Relaxed structures: Hf4Se3Te5

The amount of P in Hf4Se3Te5 was varied, by putting it in place of one Se atom (site 3 of 3) in cells of 36 and 24 atoms. In each cell the atoms and the lattice relaxed.

P substituting for Se (site 3 of 3) in Hf4Se3Te5 (P3m1), 11.1% P, relaxed in PBE+D3(BJ) (VASP):
{"group": "P31m", "cell": {"a": 6.592, "c": 25.52}, "sites": [["Hf", "3c", 0, 0.6663, 0.7478], ["Hf", "3c", 0, 0.6666, 0.2551], ["Hf", "3c", 0, 0.6667, 0.5014], ["Hf", "3c", 0, 0.6784, 0.9894], ["P", "1a", 0, 0, 0.9359], ["Se", "1a", 0, 0, 0.6889], ["Se", "2b", "1/3", "2/3", 0.6887], ["Se", "2b", "1/3", "2/3", 0.9328], ["Se", "3c", 0, 0.3332, 0.3142], ["Te", "1a", 0, 0, 0.1819], ["Te", "1a", 0, 0, 0.4298], ["Te", "2b", "1/3", "2/3", 0.1822], ["Te", "2b", "1/3", "2/3", 0.4298], ["Te", "3c", 0, 0.3317, 0.8208], ["Te", "3c", 0, 0.3333, 0.573], ["Te", "3c", 0, 0.3383, 0.0639]]}

P substituting for Se (site 3 of 3) in Hf4Se3Te5 (P3m1), 16.7% P, relaxed in PBE+D3(BJ) (VASP):
24
Lattice="1.897 -3.2858 0 1.897 3.2858 0 0 0 50.9624" pbc="T T T"
Te 1.897 -1.095 1.692
Te 1.897 1.095 4.76
Hf 0 0 6.626
Se 1.897 -1.095 8.138
Te 1.897 1.095 11.099
Hf 0 0 12.937
Te 1.897 -1.095 14.775
Se 1.897 1.095 17.725
Hf 0 0 19.237
Te 1.897 -1.095 21.121
P 1.897 1.095 23.754
Hf 0 0 25.075
Te 1.897 -1.095 27.006
Te 1.897 1.095 29.931
Hf 0 0 31.801
Se 1.897 -1.095 33.31
Te 1.897 1.095 36.275
Hf 0 0 38.115
Te 1.897 -1.095 39.952
Se 1.897 1.095 42.917
Hf 0 0 44.427
Te 1.897 -1.095 46.293
Se 1.897 1.095 49.278
Hf 0 0 50.787
